Relaxed structures: NbN

The amount of Ta in NbN was varied, by putting it in place of one Nb atom in cells of 36, 16 and 8 atoms. In each cell the atoms and the lattice relaxed.

Ta substituting for Nb in NbN (P63/mmc), 5.56% Ta, relaxed in PBEsol (Quantum ESPRESSO):
{"group": "R3m", "cell": {"a": 8.875, "c": 16.536}, "sites": [["N", "9b", 0.1101, 0.2202, 0.5559], ["N", "9b", 0.1101, 0.2203, 0.722], ["N", "9b", 0.111, 0.222, 0.222], ["N", "9b", 0.111, 0.222, 0.0555], ["N", "9b", 0.1111, 0.2221, 0.3889], ["N", "9b", 0.1111, 0.5555, 0.5556], ["Nb", "3a", 0, 0, 0.3055], ["Nb", "3a", 0, 0, 0.9722], ["Nb", "9b", 0.222, 0.4441, 0.4726], ["Nb", "9b", 0.222, 0.4441, 0.8054], ["Nb", "9b", 0.2221, 0.4441, 0.1387], ["Nb", "18c", 0.0004, 0.3338, 0.9722], ["Ta", "3a", 0, 0, 0.639]]}

Ta substituting for Nb in NbN (P63/mmc), 12.5% Ta, relaxed in PBEsol (Quantum ESPRESSO):
{"group": "P-6m2", "cell": {"a": 5.913, "c": 5.518}, "sites": [["N", "2i", "2/3", "1/3", 0.2494], ["N", "6n", 0.1678, 0.3357, 0.2509], ["Nb", "1a", 0, 0, 0], ["Nb", "3j", 0.5001, 0.0002, 0], ["Nb", "3k", 0.3344, 0.1672, 0.5], ["Ta", "1d", "1/3", "2/3", 0.5]]}

Ta substituting for Nb in NbN (P63/mmc), 25% Ta, relaxed in PBEsol (Quantum ESPRESSO):
8
Lattice="2.9551 0 0 -1.4776 2.5592 0 0 0 11.0422" pbc="T T T"
N 0 0 0
Nb 0 1.706 1.375
N 0 0 2.77
Ta 1.478 0.853 4.141
N 0 0 5.511
Nb 0 1.706 6.907
N 0 0 8.282
Nb 1.478 0.853 9.662
